Relaxed structures: GeSi3C3Sn

One point defect at a time was put into GeSi3C3Sn: C vacancy (site 4 of 4); Sn-on-Si antisite (next to 2 C); Si-on-Sn antisite. The perfect cell has 32 atoms. Its lattice was held, and the atoms relaxed.

GeSi3C3Sn (C2), relaxed in HSE06:
{"group": "C2", "cell": {"a": 10.619, "b": 4.783, "c": 9.56, "beta": 115.12}, "sites": [["C", "2a", 0, 0.9913, 0], ["C", "2b", 0, 0.063, 0.5], ["C", "4c", 0.0052, 0.4765, 0.7795], ["C", "4c", 0.2363, 0.5183, 0.094], ["Ge", "4c", 0.2382, 0.9639, 0.3736], ["Si", "4c", 0.0934, 0.2715, 0.4073], ["Si", "4c", 0.1099, 0.7109, 0.1552], ["Si", "4c", 0.1312, 0.2421, 0.9464], ["Sn", "4c", 0.1211, 0.7897, 0.703]]}

GeSi3C3Sn (C2), relaxed in r2SCAN+SOC:
{"group": "C2", "cell": {"a": 10.646, "b": 4.795, "c": 9.584, "beta": 115.19}, "sites": [["C", "2a", 0, 0.9908, 0], ["C", "2b", 0, 0.0636, 0.5], ["C", "4c", 0.0043, 0.4754, 0.7789], ["C", "4c", 0.236, 0.5191, 0.0937], ["Ge", "4c", 0.2383, 0.9648, 0.3733], ["Si", "4c", 0.0943, 0.2706, 0.4084], ["Si", "4c", 0.1102, 0.7115, 0.1556], ["Si", "4c", 0.1311, 0.2425, 0.9461], ["Sn", "4c", 0.1211, 0.7888, 0.703]]}

A neutral C vacancy (site 4 of 4) in GeSi3C3Sn (C2), 32-atom cell, relaxed in HSE06:
31
Lattice="-5.3091 2.3913 -0.0585 5.3091 7.174 0.0585 -1.1559 -2.3913 -8.6691" pbc="T T T"
C -1.161 -2.129 -8.604
Si -2.555 3.688 -8.027
Si -2.536 -1.109 -7.841
Ge -4.232 2.257 -7.626
Ge 1.167 4.548 -7.341
Sn -0.732 1.431 -6.977
Sn -0.701 6.139 -6.859
C -2.29 -0.012 -6.298
C -2.211 4.558 -6.35
Si -3.783 1.075 -5.716
Si 1.648 3.151 -5.495
C -0.038 2.375 -5.153
C -0.148 7.394 -5.143
Si -1.548 3.491 -4.861
Si 3.699 6.193 -4.769
C -3.231 2.357 -4.348
Si 0.458 1.126 -3.824
Si 0.382 6.165 -3.827
C -1.018 4.821 -3.575
C -1.116 0.164 -3.464
Si 2.556 3.17 -3.157
Si -2.723 1.06 -2.976
C 1.1 2.182 -2.365
C 1.087 7.153 -2.327
Sn -0.385 3.759 -1.79
Sn -0.495 8.59 -1.71
Ge 2.98 4.575 -1.298
Ge -2.224 2.23 -1.077
Si -3.946 3.64 -0.8
Si 1.42 6.107 -0.735
C 0.007 5.103 -0.066

A neutral C vacancy (site 4 of 4) in GeSi3C3Sn (C2), 32-atom cell, relaxed in PBEsol:
31
Lattice="-5.3044 2.3909 -0.061 5.3044 7.1728 0.061 -1.1589 -2.3909 -8.6821" pbc="T T T"
C -1.161 -2.117 -8.614
Si -2.558 3.704 -8.025
Si -2.538 -1.105 -7.842
Ge -4.221 2.246 -7.639
Ge 1.171 4.525 -7.367
Sn -0.732 1.435 -6.99
Sn -0.69 6.136 -6.879
C -2.29 -0.023 -6.293
C -2.212 4.564 -6.348
Si -3.773 1.073 -5.718
Si 1.644 3.166 -5.494
C -0.041 2.379 -5.155
C -0.133 7.386 -5.154
Si -1.558 3.489 -4.866
Si 3.709 6.171 -4.774
C -3.227 2.365 -4.356
Si 0.461 1.124 -3.831
Si 0.357 6.151 -3.831
C -1.031 4.822 -3.582
C -1.115 0.16 -3.475
Si 2.541 3.186 -3.166
Si -2.721 1.058 -2.992
C 1.095 2.186 -2.371
C 1.087 7.143 -2.353
Sn -0.397 3.763 -1.786
Sn -0.5 8.588 -1.707
Ge 2.967 4.56 -1.292
Ge -2.231 2.214 -1.073
Si -3.942 3.649 -0.811
Si 1.419 6.117 -0.753
C 0.005 5.121 -0.068

A neutral C vacancy (site 4 of 4) in GeSi3C3Sn (C2), 32-atom cell, relaxed in r2SCAN:
31
Lattice="-5.323 2.3975 -0.0553 5.323 7.1924 0.0553 -1.1537 -2.3975 -8.6863" pbc="T T T"
C -1.158 -2.13 -8.621
Si -2.56 3.694 -8.043
Si -2.543 -1.116 -7.863
Ge -4.237 2.264 -7.638
Ge 1.173 4.561 -7.363
Sn -0.726 1.432 -6.989
Sn -0.696 6.15 -6.874
C -2.222 4.568 -6.36
C -2.294 -0.022 -6.311
Si -3.783 1.079 -5.73
Si 1.654 3.169 -5.51
C -0.034 2.388 -5.158
C -0.132 7.415 -5.155
Si -1.552 3.503 -4.87
Si 3.73 6.207 -4.788
C -3.237 2.359 -4.355
Si 0.461 1.132 -3.83
Si 0.372 6.179 -3.833
C -1.032 4.839 -3.581
C -1.116 0.167 -3.475
Si 2.557 3.188 -3.157
Si -2.726 1.064 -2.98
C 1.107 2.183 -2.365
C 1.098 7.163 -2.338
Sn -0.391 3.766 -1.792
Sn -0.495 8.605 -1.715
Ge 2.989 4.59 -1.297
Ge -2.231 2.236 -1.079
Si -3.951 3.647 -0.792
Si 1.426 6.119 -0.736
C 0.006 5.123 -0.066

A neutral C vacancy (site 4 of 4) in GeSi3C3Sn (C2), 32-atom cell, relaxed in r2SCAN+SOC:
31
Lattice="-5.3228 2.3973 -0.0554 5.3228 7.1918 0.0554 -1.1538 -2.3973 -8.6854" pbc="T T T"
C -1.158 -2.13 -8.621
Si -2.56 3.694 -8.042
Si -2.543 -1.116 -7.862
Ge -4.237 2.265 -7.637
Ge 1.172 4.561 -7.362
Sn -0.726 1.431 -6.989
Sn -0.696 6.149 -6.874
C -2.221 4.568 -6.36
C -2.294 -0.022 -6.311
Si -3.783 1.079 -5.73
Si 1.653 3.169 -5.51
C -0.034 2.388 -5.158
C -0.132 7.414 -5.155
Si -1.552 3.503 -4.87
Si 3.729 6.207 -4.787
C -3.237 2.359 -4.355
Si 0.461 1.132 -3.829
Si 0.372 6.178 -3.832
C -1.032 4.838 -3.58
C -1.116 0.167 -3.475
Si 2.557 3.188 -3.157
Si -2.726 1.064 -2.98
C 1.107 2.183 -2.365
C 1.098 7.162 -2.337
Sn -0.391 3.765 -1.792
Sn -0.495 8.605 -1.715
Ge 2.99 4.59 -1.296
Ge -2.23 2.237 -1.079
Si -3.951 3.647 -0.792
Si 1.426 6.118 -0.736
C 0.006 5.121 -0.066

A neutral Sn-on-Si antisite (next to 2 C) in GeSi3C3Sn (C2), 32-atom cell, relaxed in HSE06:
32
Lattice="-5.3091 2.3913 -0.0585 5.3091 7.174 0.0585 -1.1559 -2.3913 -8.6691" pbc="T T T"
Sn -2.579 -1.046 -7.896
Si -2.554 3.68 -7.882
Ge -4.236 2.211 -7.61
Ge 0.986 4.478 -7.52
Sn -0.7 1.415 -6.872
Sn -0.711 6.141 -6.894
C -2.276 4.656 -6.256
C -2.24 0.017 -6.081
Si -3.773 1.066 -5.677
Si 1.558 3.378 -5.622
C -0.049 7.281 -5.151
C -0.043 2.484 -5.102
Si -1.624 3.553 -4.801
Si 3.7 5.96 -4.711
C -3.257 2.379 -4.355
C 2.082 4.748 -4.313
Si 0.465 5.942 -3.885
Si 0.459 1.164 -3.829
C -1.108 4.894 -3.551
C -1.092 0.076 -3.483
Si -2.718 0.978 -3.056
Si 2.607 3.409 -2.961
C 1.112 2.301 -2.406
C 1.109 7.034 -2.431
Sn -0.403 3.807 -1.802
Sn -0.414 8.512 -1.769
Ge -2.253 2.303 -1.311
Ge 3.055 4.605 -1.062
Si -3.914 3.696 -0.866
Si 1.353 6.05 -0.81
C -5.162 2.55 -0.124
C -0.027 5.062 -0.006

A neutral Sn-on-Si antisite (next to 2 C) in GeSi3C3Sn (C2), 32-atom cell, relaxed in PBEsol:
32
Lattice="-5.3044 2.3909 -0.061 5.3044 7.1728 0.061 -1.1589 -2.3909 -8.6821" pbc="T T T"
Sn -2.584 -1.039 -7.898
Si -2.556 3.688 -7.882
Ge -4.228 2.198 -7.627
Ge 0.986 4.457 -7.537
Sn -0.696 1.417 -6.885
Sn -0.707 6.139 -6.908
C -2.275 4.656 -6.255
C -2.238 0.021 -6.078
Si -3.773 1.068 -5.68
Si 1.557 3.378 -5.619
C -0.051 7.279 -5.156
C -0.045 2.484 -5.103
Si -1.626 3.548 -4.805
Si 3.694 5.953 -4.713
C -3.255 2.386 -4.361
C 2.078 4.755 -4.319
Si 0.464 5.936 -3.895
Si 0.458 1.159 -3.835
C -1.111 4.894 -3.562
C -1.092 0.074 -3.492
Si -2.72 0.976 -3.073
Si 2.602 3.409 -2.972
C 1.109 2.302 -2.417
C 1.105 7.033 -2.445
Sn -0.406 3.812 -1.802
Sn -0.42 8.51 -1.768
Ge -2.258 2.292 -1.315
Ge 3.043 4.59 -1.057
Si -3.912 3.705 -0.878
Si 1.35 6.054 -0.826
C -5.154 2.555 -0.126
C -0.027 5.074 -0.003

A neutral Sn-on-Si antisite (next to 2 C) in GeSi3C3Sn (C2), 32-atom cell, relaxed in r2SCAN:
32
Lattice="-5.323 2.3975 -0.0553 5.323 7.1924 0.0553 -1.1537 -2.3975 -8.6863" pbc="T T T"
Sn -2.584 -1.054 -7.919
Si -2.561 3.685 -7.906
Ge -4.244 2.22 -7.621
Ge 0.991 4.494 -7.533
Sn -0.699 1.413 -6.885
Sn -0.71 6.154 -6.908
C -2.285 4.663 -6.272
C -2.249 0.014 -6.093
Si -3.78 1.071 -5.69
Si 1.563 3.389 -5.639
C -0.045 7.305 -5.157
C -0.039 2.493 -5.11
Si -1.625 3.565 -4.813
Si 3.713 5.979 -4.724
C -3.264 2.383 -4.362
C 2.089 4.758 -4.323
Si 0.467 5.959 -3.89
Si 0.462 1.168 -3.835
C -1.111 4.911 -3.561
C -1.095 0.081 -3.492
Si -2.723 0.985 -3.055
Si 2.617 3.421 -2.966
C 1.124 2.302 -2.408
C 1.119 7.047 -2.432
Sn -0.401 3.812 -1.807
Sn -0.415 8.529 -1.773
Ge -2.256 2.313 -1.314
Ge 3.064 4.621 -1.069
Si -3.916 3.702 -0.858
Si 1.362 6.061 -0.804
C -5.17 2.557 -0.125
C -0.027 5.079 -0.005

A neutral Sn-on-Si antisite (next to 2 C) in GeSi3C3Sn (C2), 32-atom cell, relaxed in r2SCAN+SOC:
32
Lattice="-5.3228 2.3973 -0.0554 5.3228 7.1918 0.0554 -1.1538 -2.3973 -8.6854" pbc="T T T"
Sn -2.584 -1.054 -7.919
Si -2.561 3.685 -7.906
Ge -4.244 2.221 -7.62
Ge 0.991 4.495 -7.532
Sn -0.699 1.412 -6.884
Sn -0.71 6.154 -6.907
C -2.285 4.663 -6.272
C -2.249 0.014 -6.093
Si -3.78 1.071 -5.689
Si 1.563 3.389 -5.638
C -0.045 7.303 -5.157
C -0.039 2.492 -5.109
Si -1.625 3.565 -4.812
Si 3.713 5.978 -4.723
C -3.264 2.382 -4.362
C 2.089 4.758 -4.323
Si 0.467 5.959 -3.89
Si 0.462 1.168 -3.835
C -1.111 4.91 -3.561
C -1.095 0.081 -3.491
Si -2.723 0.985 -3.054
Si 2.617 3.421 -2.966
C 1.124 2.302 -2.408
C 1.119 7.047 -2.431
Sn -0.401 3.812 -1.806
Sn -0.415 8.529 -1.773
Ge -2.255 2.313 -1.314
Ge 3.064 4.621 -1.069
Si -3.916 3.701 -0.858
Si 1.362 6.061 -0.803
C -5.171 2.556 -0.125
C -0.027 5.078 -0.005

A neutral Si-on-Sn antisite in GeSi3C3Sn (C2), 32-atom cell, relaxed in HSE06:
32
Lattice="-5.3091 2.3913 -0.0585 5.3091 7.174 0.0585 -1.1559 -2.3913 -8.6691" pbc="T T T"
C -1.109 2.554 -8.453
Si -2.486 -1.026 -7.899
Si -2.525 3.633 -7.842
Ge -4.37 2.354 -7.564
Ge 1.135 4.668 -7.545
Si -0.732 1.396 -6.859
Sn -0.727 6.172 -6.908
C -2.14 0.047 -6.329
C -2.27 4.668 -6.259
Si -3.747 1.054 -5.751
Si 1.526 3.377 -5.697
C -0.11 2.388 -5.297
C -0.016 7.269 -5.148
Si -1.632 3.523 -4.829
Si 3.721 5.983 -4.79
C -3.25 2.342 -4.363
C 2.072 4.74 -4.341
Si 0.438 1.149 -3.902
Si 0.471 5.93 -3.859
C -1.126 0.088 -3.517
C -1.095 4.844 -3.535
Si -2.733 0.993 -2.993
Si 2.609 3.396 -2.988
C 1.098 2.284 -2.455
C 1.096 7.006 -2.357
Sn -0.447 8.549 -1.757
Sn -0.419 3.774 -1.731
Ge -2.265 2.249 -1.121
Ge 3.089 4.557 -1.054
Si -3.935 3.729 -0.848
Si 1.379 6.001 -0.697
C 0.005 0.309 -0.016

A neutral Si-on-Sn antisite in GeSi3C3Sn (C2), 32-atom cell, relaxed in PBEsol:
32
Lattice="-5.3044 2.3909 -0.061 5.3044 7.1728 0.061 -1.1589 -2.3909 -8.6821" pbc="T T T"
C -1.107 2.558 -8.454
Si -2.483 -1.016 -7.902
Si -2.526 3.637 -7.842
Ge -4.372 2.348 -7.58
Ge 1.141 4.657 -7.563
Si -0.734 1.399 -6.866
Sn -0.725 6.172 -6.922
C -2.138 0.053 -6.332
C -2.272 4.668 -6.259
Si -3.745 1.054 -5.756
Si 1.521 3.378 -5.698
C -0.113 2.387 -5.303
C -0.017 7.268 -5.151
Si -1.634 3.517 -4.833
Si 3.712 5.978 -4.796
C -3.249 2.347 -4.371
C 2.069 4.747 -4.349
Si 0.436 1.146 -3.911
Si 0.47 5.925 -3.866
C -1.129 0.088 -3.527
C -1.095 4.842 -3.547
Si -2.736 0.993 -3.004
Si 2.604 3.397 -3.002
C 1.097 2.284 -2.471
C 1.093 7.001 -2.364
Sn -0.453 8.548 -1.757
Sn -0.422 3.776 -1.73
Ge -2.27 2.238 -1.119
Ge 3.08 4.538 -1.051
Si -3.929 3.738 -0.864
Si 1.375 5.999 -0.705
C 0.008 0.32 -0.017

A neutral Si-on-Sn antisite in GeSi3C3Sn (C2), 32-atom cell, relaxed in r2SCAN:
32
Lattice="-5.323 2.3975 -0.0553 5.323 7.1924 0.0553 -1.1537 -2.3975 -8.6863" pbc="T T T"
C -1.106 2.562 -8.462
Si -2.495 -1.032 -7.923
Si -2.533 3.639 -7.864
Ge -4.378 2.364 -7.576
Ge 1.141 4.682 -7.56
Si -0.727 1.396 -6.872
Sn -0.723 6.184 -6.922
C -2.146 0.046 -6.347
C -2.28 4.676 -6.275
Si -3.754 1.061 -5.763
Si 1.532 3.389 -5.714
C -0.106 2.395 -5.308
C -0.01 7.291 -5.156
Si -1.633 3.534 -4.841
Si 3.736 6.002 -4.804
C -3.255 2.347 -4.371
C 2.078 4.749 -4.35
Si 0.441 1.154 -3.908
Si 0.474 5.947 -3.865
C -1.127 0.092 -3.526
C -1.098 4.861 -3.546
Si -2.736 0.999 -2.994
Si 2.618 3.408 -2.992
C 1.108 2.285 -2.457
C 1.107 7.019 -2.36
Sn -0.447 8.565 -1.76
Sn -0.42 3.78 -1.735
Ge -2.269 2.259 -1.124
Ge 3.098 4.571 -1.06
Si -3.941 3.734 -0.838
Si 1.388 6.011 -0.69
C 0.005 0.314 -0.016

A neutral Si-on-Sn antisite in GeSi3C3Sn (C2), 32-atom cell, relaxed in r2SCAN+SOC:
32
Lattice="-5.3228 2.3973 -0.0554 5.3228 7.1918 0.0554 -1.1538 -2.3973 -8.6854" pbc="T T T"
C -1.106 2.562 -8.462
Si -2.495 -1.032 -7.921
Si -2.533 3.639 -7.864
Ge -4.378 2.364 -7.575
Ge 1.14 4.682 -7.559
Si -0.727 1.395 -6.872
Sn -0.724 6.184 -6.921
C -2.146 0.046 -6.346
C -2.28 4.675 -6.274
Si -3.754 1.061 -5.763
Si 1.532 3.388 -5.714
C -0.107 2.394 -5.308
C -0.01 7.291 -5.155
Si -1.633 3.534 -4.841
Si 3.736 6.001 -4.804
C -3.255 2.347 -4.371
C 2.077 4.749 -4.349
Si 0.441 1.154 -3.907
Si 0.474 5.946 -3.865
C -1.128 0.092 -3.525
C -1.098 4.86 -3.546
Si -2.736 0.999 -2.993
Si 2.618 3.407 -2.992
C 1.108 2.285 -2.456
C 1.107 7.018 -2.359
Sn -0.446 8.565 -1.76
Sn -0.42 3.779 -1.736
Ge -2.269 2.259 -1.124
Ge 3.1 4.572 -1.061
Si -3.941 3.734 -0.838
Si 1.388 6.01 -0.69
C 0.005 0.313 -0.015
